Relaxed structures: TiAl

The crystal structure of TiAl was changed from P3m1 to P4/mmm or CsCl type. The composition was held, and the atoms and the lattice relaxed within each structure's symmetry.

TiAl (P3m1), relaxed in PBE (CP2K):
{"group": "P3m1", "cell": {"a": 2.931, "c": 22.651}, "sites": [["Al", "1b", "1/3", "2/3", 0.0485], ["Al", "1b", "1/3", "2/3", 0.6528], ["Al", "1c", "2/3", "1/3", 0.1479], ["Al", "1c", "2/3", "1/3", 0.7514], ["Al", "1c", "2/3", "1/3", 0.9484], ["Ti", "1b", "1/3", "2/3", 0.2475], ["Ti", "1b", "1/3", "2/3", 0.4524], ["Ti", "1b", "1/3", "2/3", 0.8499], ["Ti", "1c", "2/3", "1/3", 0.3484], ["Ti", "1c", "2/3", "1/3", 0.5528]]}
